Relaxed structures: SrWO4

The amount of V in SrWO4 was varied, by putting it in place of one W atom in cells of 48 and 24 atoms. In each cell the atoms and the lattice relaxed.

V substituting for W in SrWO4 (I41/amd), 12.5% V, spin-polarized, relaxed in PBE:
{"group": "I-42m", "cell": {"a": 10.981, "c": 13.795}, "sites": [["O", "8i", 0.0884, 0.0884, 0.0754], ["O", "8i", 0.0911, 0.0911, 0.5797], ["O", "8i", 0.1591, 0.1591, 0.294], ["O", "8i", 0.1592, 0.1592, 0.7946], ["O", "16j", 0.0901, 0.4081, 0.1702], ["O", "16j", 0.1584, 0.3404, 0.4541], ["Sr", "4c", 0, 0.5, 0], ["Sr", "4e", 0, 0, 0.2464], ["Sr", "8i", 0.2498, 0.2498, 0.1239], ["V", "2a", 0, 0, 0], ["W", "2b", 0, 0, 0.5], ["W", "4d", 0, 0.5, 0.25], ["W", "8i", 0.2497, 0.2497, 0.3743]]}

V substituting for W in SrWO4 (I41/amd), 25% V, spin-polarized, relaxed in PBE:
{"group": "P-4m2", "cell": {"a": 7.758, "c": 6.872}, "sites": [["O", "4j", 0, 0.1772, 0.6509], ["O", "4j", 0, 0.3185, 0.0862], ["O", "4k", 0.1822, 0.5, 0.4074], ["O", "4k", 0.3178, 0.5, 0.8399], ["Sr", "1a", 0, 0, 0], ["Sr", "1c", 0.5, 0.5, 0.5], ["Sr", "2g", 0, 0.5, 0.7456], ["V", "1d", 0, 0, 0.5], ["W", "1b", 0.5, 0.5, 0], ["W", "2g", 0, 0.5, 0.2473]]}
